Relaxed structures: Ca5Pt4

Biaxial strain was applied to Ca5Pt4 in the (001) plane. Positive strain is tensile. The atoms and the rest of the lattice relaxed, so that the only stress is the imposed one.

Ca5Pt4 (C2/m), relaxed in PBEsol (VASP):
{"group": "C2/m", "cell": {"a": 10.429, "b": 4.315, "c": 10.063, "beta": 111.97}, "sites": [["Ca", "2a", 0, 0, 0], ["Ca", "4i", 0.1073, 0, 0.3963], ["Ca", "4i", 0.2474, 0, 0.8241], ["Pt", "4i", 0.0554, 0.5, 0.8525], ["Pt", "4i", 0.1114, 0.5, 0.619]]}

Ca5Pt4 (C2/m), +0.75% biaxial strain in the (001) plane, relaxed in r2SCAN (VASP):
{"group": "C2/m", "cell": {"a": 10.676, "b": 4.349, "c": 10.141, "beta": 112.62}, "sites": [["Ca", "2a", 0, 0, 0], ["Ca", "4i", 0.1074, 0, 0.3974], ["Ca", "4i", 0.247, 0, 0.8246], ["Pt", "4i", 0.0554, 0.5, 0.8499], ["Pt", "4i", 0.1131, 0.5, 0.6183]]}

Ca5Pt4 (C2/m), +0.75% biaxial strain in the (001) plane, relaxed in PBEsol (VASP):
{"group": "C2/m", "cell": {"a": 10.507, "b": 4.347, "c": 9.997, "beta": 112.28}, "sites": [["Ca", "2a", 0, 0, 0], ["Ca", "4i", 0.1077, 0, 0.3968], ["Ca", "4i", 0.247, 0, 0.8247], ["Pt", "4i", 0.0546, 0.5, 0.853], ["Pt", "4i", 0.1115, 0.5, 0.6194]]}

Ca5Pt4 (C2/m), +1.5% biaxial strain in the (001) plane, relaxed in r2SCAN (VASP):
{"group": "C2/m", "cell": {"a": 10.756, "b": 4.382, "c": 10.081, "beta": 112.99}, "sites": [["Ca", "2a", 0, 0, 0], ["Ca", "4i", 0.1078, 0, 0.3979], ["Ca", "4i", 0.2468, 0, 0.8253], ["Pt", "4i", 0.0548, 0.5, 0.8503], ["Pt", "4i", 0.1134, 0.5, 0.6187]]}

Ca5Pt4 (C2/m), +1.5% biaxial strain in the (001) plane, relaxed in PBEsol (VASP):
{"group": "C2/m", "cell": {"a": 10.586, "b": 4.38, "c": 9.932, "beta": 112.53}, "sites": [["Ca", "2a", 0, 0, 0], ["Ca", "4i", 0.1082, 0, 0.3973], ["Ca", "4i", 0.2466, 0, 0.8251], ["Pt", "4i", 0.0537, 0.5, 0.8536], ["Pt", "4i", 0.1116, 0.5, 0.6198]]}

Ca5Pt4 (C2/m), +2.25% biaxial strain in the (001) plane, relaxed in r2SCAN (VASP):
{"group": "C2/m", "cell": {"a": 10.835, "b": 4.414, "c": 10.023, "beta": 113.32}, "sites": [["Ca", "2a", 0, 0, 0], ["Ca", "4i", 0.1083, 0, 0.3984], ["Ca", "4i", 0.2465, 0, 0.8258], ["Pt", "4i", 0.0542, 0.5, 0.8506], ["Pt", "4i", 0.1137, 0.5, 0.619]]}

Ca5Pt4 (C2/m), +2.25% biaxial strain in the (001) plane, relaxed in PBEsol (VASP):
{"group": "C2/m", "cell": {"a": 10.664, "b": 4.412, "c": 9.87, "beta": 112.78}, "sites": [["Ca", "2a", 0, 0, 0], ["Ca", "4i", 0.1087, 0, 0.3978], ["Ca", "4i", 0.2463, 0, 0.8254], ["Pt", "4i", 0.0527, 0.5, 0.8541], ["Pt", "4i", 0.1117, 0.5, 0.6202]]}

Ca5Pt4 (C2/m), +2.25% biaxial strain in the (001) plane, other dimensions held, relaxed in r2SCAN (VASP):
{"group": "C2/m", "cell": {"a": 10.835, "b": 4.414, "c": 10.238, "beta": 112.72}, "sites": [["Ca", "2a", 0, 0, 0], ["Ca", "4i", 0.1076, 0, 0.398], ["Ca", "4i", 0.2454, 0, 0.8245], ["Pt", "4i", 0.0547, 0.5, 0.8497], ["Pt", "4i", 0.1105, 0.5, 0.6188]]}

Ca5Pt4 (C2/m), +2.25% biaxial strain in the (001) plane, other dimensions held, relaxed in PBEsol (VASP):
{"group": "C2/m", "cell": {"a": 10.664, "b": 4.412, "c": 10.095, "beta": 112.42}, "sites": [["Ca", "2a", 0, 0, 0], ["Ca", "4i", 0.108, 0, 0.3973], ["Ca", "4i", 0.2456, 0, 0.8247], ["Pt", "4i", 0.0536, 0.5, 0.8529], ["Pt", "4i", 0.1086, 0.5, 0.6202]]}
